Relaxed structures: In2GaAlP4

The amount of Te in In2GaAlP4 was varied, by putting it in place of one P atom (next to 1 Ga and 3 In) in cells of 32 and 8 atoms. In each cell the atoms and the lattice relaxed.

In2GaAlP4 (R3m), relaxed in PBE (VASP):
{"group": "R3m", "cell": {"a": 4.052, "c": 39.792}, "sites": [["Al", "3a", 0, 0, 0.2476], ["Ga", "3a", 0, 0, 0.5024], ["In", "3a", 0, 0, 0.7522], ["In", "3a", 0, 0, 0.9972], ["P", "3a", 0, 0, 0.1877], ["P", "3a", 0, 0, 0.4427], ["P", "3a", 0, 0, 0.6878], ["P", "3a", 0, 0, 0.9323]]}

Te substituting for P (next to 1 Ga and 3 In) in In2GaAlP4 (R3m), 6.25% Te, relaxed in PBE (VASP):
{"group": "R3m", "cell": {"a": 8.169, "c": 40.257}, "sites": [["Al", "3a", 0, 0, 0.7521], ["Al", "9b", 0.0006, 0.5003, 0.7521], ["Ga", "3a", 0, 0, 0.4886], ["Ga", "9b", 0.0023, 0.5012, 0.4965], ["In", "3a", 0, 0, 0.0045], ["In", "3a", 0, 0, 0.2485], ["In", "9b", 0.0021, 0.5011, 0.0035], ["In", "9b", 0.1821, 0.3643, 0.5841], ["P", "3a", 0, 0, 0.0681], ["P", "3a", 0, 0, 0.3124], ["P", "3a", 0, 0, 0.8117], ["P", "9b", 0.0002, 0.5001, 0.068], ["P", "9b", 0.0051, 0.5025, 0.8113], ["P", "9b", 0.1674, 0.3347, 0.6471], ["P", "9b", 0.1685, 0.3369, 0.89], ["Te", "3a", 0, 0, 0.5563]]}

Te substituting for P (next to 1 Ga and 3 In) in In2GaAlP4 (R3m), 25% Te, relaxed in PBE (VASP):
8
Lattice="-4.0882 0 0 2.0441 -3.5405 0 2.0441 1.1802 14.4302" pbc="T T T"
In 0 0 0.34
P 0 0 2.935
Al 0 -2.36 3.63
P 0 -2.36 6.025
Ga -2.044 -1.18 6.694
Te 2.044 -1.18 9.498
In 0 0 11.182
P 0 0 13.809
